Relaxed structures: Y2Sc3InN6

One point defect at a time was put into Y2Sc3InN6: Sc vacancy (site 1 of 3); In-on-Sc antisite (site 2 of 3); Y vacancy (site 1 of 2). The perfect cell has 24 atoms. Its lattice was held, and the atoms relaxed.

A neutral Sc vacancy (site 1 of 3) in Y2Sc3InN6 (Pm), 24-atom cell, spin-polarized, relaxed in r2SCAN:
23
Lattice="-4.6879 4.6858 0 4.6879 4.6858 0 0 -2.3428 -6.9639" pbc="T T T"
Y -2.335 4.682 -6.915
Y 2.335 4.682 -6.915
Sc 0 7.025 -6.923
N 0 -0.195 -6.829
N 0 4.891 -6.846
In -2.317 2.341 -4.68
In 2.317 2.341 -4.68
Sc 0 4.662 -4.667
N 0 7.048 -4.683
Sc 0 0.015 -4.624
N 0 2.338 -4.594
N -2.365 4.685 -4.573
N 2.365 4.685 -4.573
N 0 4.684 -2.56
N 0 0.004 -2.399
N -2.343 2.338 -2.313
N 2.343 2.338 -2.313
Y 0 2.395 -2.256
Sc -2.341 4.689 -2.338
Sc 2.341 4.689 -2.338
Y 0 6.987 -2.329
N -2.526 4.682 -0.103
N 2.526 4.682 -0.103

A neutral Sc vacancy (site 1 of 3) in Y2Sc3InN6 (Pm), 24-atom cell, spin-polarized, relaxed in PBEsol (doubtful):
23
Lattice="-4.6561 4.6537 -0.0001 4.6561 4.6537 -0.0001 0 -2.3266 -6.9251" pbc="T T T"
Y -2.317 4.65 -6.882
Y 2.317 4.65 -6.882
Sc 0 6.979 -6.883
N 0 -0.193 -6.777
N 0 4.856 -6.805
In -2.293 2.322 -4.664
In 2.293 2.322 -4.664
N 0 6.997 -4.658
Sc 0 0.05 -4.601
Sc 0 4.589 -4.643
N 0 2.309 -4.549
N -2.35 4.649 -4.549
N 2.35 4.649 -4.549
N 0 4.662 -2.551
N 0 0.01 -2.384
N -2.329 2.32 -2.285
N 2.329 2.32 -2.285
Sc -2.327 4.663 -2.309
Sc 2.327 4.663 -2.309
Y 0 6.941 -2.333
Y 0 2.389 -2.244
N -2.512 4.65 -0.124
N 2.512 4.65 -0.124

A neutral In-on-Sc antisite (site 2 of 3) in Y2Sc3InN6 (Pm), 24-atom cell, relaxed in r2SCAN:
24
Lattice="-4.6879 4.6858 0 4.6879 4.6858 0 0 -2.3428 -6.9639" pbc="T T T"
N -0.002 -0.002 -6.861
Sc 0.019 2.344 -6.931
Sc 4.669 2.344 -6.931
Y -2.344 4.681 -6.917
N 0.002 4.684 -6.862
Y 2.344 4.693 -6.937
N 0.002 2.342 -4.738
In 2.344 2.357 -4.656
N -0.002 7.028 -4.738
Sc -0.019 0 -4.645
In -2.344 2.329 -4.641
N -2.344 4.686 -4.571
Sc 0.019 4.686 -4.645
N 2.344 4.685 -4.577
Y 0.003 2.343 -2.366
Y -0.003 7.028 -2.366
N -0.081 0 -2.343
N -2.344 2.289 -2.342
N 2.344 2.398 -2.334
In -2.344 4.69 -2.328
N 0.081 4.685 -2.343
Sc 2.344 4.682 -2.332
N 2.344 4.685 -0.063
N -2.344 4.687 -0.028

A neutral In-on-Sc antisite (site 2 of 3) in Y2Sc3InN6 (Pm), 24-atom cell, relaxed in PBEsol:
24
Lattice="-4.6561 4.6537 -0.0001 4.6561 4.6537 -0.0001 0 -2.3266 -6.9251" pbc="T T T"
Y -2.328 0.008 -6.899
Sc 0.019 2.33 -6.897
Sc 4.637 2.33 -6.897
Y -2.328 4.65 -6.875
N -0.003 -0.004 -6.825
N 0.003 4.65 -6.825
N 0.002 2.325 -4.711
N -0.002 6.979 -4.711
Sc -0.024 0.001 -4.619
In -2.328 2.312 -4.613
In 2.328 2.343 -4.633
Sc 0.024 4.654 -4.619
N 2.328 4.653 -4.555
N -2.328 4.655 -4.548
Y 0.003 2.327 -2.355
Y -0.003 6.98 -2.355
N -0.089 -0.001 -2.335
N -2.328 2.265 -2.316
N 2.328 2.39 -2.305
Sc 2.328 4.649 -2.312
In -2.328 4.659 -2.313
N 0.089 4.653 -2.335
N 2.328 4.653 -0.074
N -2.328 4.656 -0.029

A neutral Y vacancy (site 1 of 2) in Y2Sc3InN6 (Pm), 24-atom cell, spin-polarized, relaxed in r2SCAN:
23
Lattice="-4.6879 4.6858 0 4.6879 4.6858 0 0 -2.3428 -6.9639" pbc="T T T"
N -0.089 -0.003 -6.852
Sc -4.681 2.347 -6.933
Sc -0.007 2.347 -6.933
N 0.089 4.683 -6.852
Y 2.344 4.685 -6.904
In 2.344 2.272 -4.757
Sc 0.103 -0.005 -4.683
N -0.012 2.343 -4.744
In -2.344 2.388 -4.686
Sc -0.103 4.681 -4.683
N 0.012 7.029 -4.744
N -2.344 4.67 -4.451
N 2.344 4.699 -4.546
N 2.344 2.355 -2.504
Sc 2.344 4.668 -2.358
N 0.005 0.004 -2.3
N -2.344 2.335 -2.34
Y 0.051 2.349 -2.296
Sc -2.344 4.724 -2.274
N -0.005 4.69 -2.3
Y -0.051 7.034 -2.296
N -2.344 4.612 -0.07
N 2.344 4.753 -0.069

A neutral Y vacancy (site 1 of 2) in Y2Sc3InN6 (Pm), 24-atom cell, spin-polarized, relaxed in PBEsol (doubtful):
23
Lattice="-4.6561 4.6537 -0.0001 4.6561 4.6537 -0.0001 0 -2.3266 -6.9251" pbc="T T T"
Sc -0.003 2.33 -6.897
Y 2.328 4.656 -6.865
Sc 0.003 6.984 -6.897
N -0.081 -0.002 -6.806
N 0.081 4.652 -6.806
Sc 0.104 -0.006 -4.653
N -0.009 2.328 -4.712
In 2.328 2.255 -4.743
In -2.328 2.366 -4.668
Sc -0.104 4.648 -4.653
N 0.009 6.982 -4.712
N 2.328 4.682 -4.519
N -2.328 4.627 -4.429
N 2.328 2.332 -2.506
N 0.002 0.004 -2.288
N -2.328 2.319 -2.314
Y 0.056 2.332 -2.277
Sc 2.328 4.642 -2.328
Sc -2.328 4.687 -2.251
N -0.002 4.658 -2.288
Y -0.056 6.986 -2.277
N -2.328 4.593 -0.095
N 2.328 4.712 -0.09
